Crystal record: Al2LuScO6 (P-6m2)

Al2LuScO6 was derived from Y2LuScO6 (P-6m2; itself made from YScO3 by substitution) by replacing Y by Al.

Structure relaxed by PBEsol in the program VASP. Also run on that structure: the hybrid HSE06 (VASP). Relaxed separately: the machine-learned potential SevenNet-l3i5.

Computing times, on virtual CPUs of a shared server
Method | k-points | One run
PBEsol (VASP) | 9×9×2 | 99 s on 1 CPU
HSE06 (VASP) | 5×5×1 | 6.5 min on 2 CPUs
SevenNet-l3i5 | n/a | under 1 s on 1 CPU
One run is the wall time to compute the 10-atom cell from scratch, at fixed geometry with those k-points, plus any analysis of its bands, orbitals and charges, which differs between methods.

A machine-learned potential finds that this structure, once disturbed, distorts and gains at least 233 meV per atom.

Hexagonal, P-6m2 (No. 187), with a = 3.340 Å, c = 12.165 Å
O 2i (2/3, 1/3, 0.3153), 1b (0, 0, 1/2), 1a (0, 0, 0), 2h (1/3, 2/3, 0.1744)
Sc 1c (1/3, 2/3, 0)
Al 2g (0, 0, 0.2443)
Lu 1f (2/3, 1/3, 1/2)

Lu has 5 O at 1.93 to 2.25 Å; Sc has 5 O at 1.93 to 2.12 Å; Al has 6 O at 2.11 Å.

At 0 K, PBEsol finds it unstable against strain.

Property | Method and value
Band gap (eV) | PBEsol gives 2.58, HSE06 gives 4.30
Formation energy (eV/atom) | PBEsol gives −2.870, SevenNet-l3i5 gives −2.807
Volume per atom (Å³) | PBEsol gives 11.75, SevenNet-l3i5 gives 12.03
Harmonic-mean electron mass (m_e) | PBEsol gives 0.306
Harmonic-mean hole mass (m_e) | PBEsol gives 0.87
Mean electronic permittivity | PBEsol gives 4.26
Highest TO phonon at Γ (cm⁻¹) | PBEsol gives 815, SevenNet-l3i5 gives 801

In PBEsol the gap is direct; the valence edge is mainly O p; the conduction edge is mainly O s and Al s.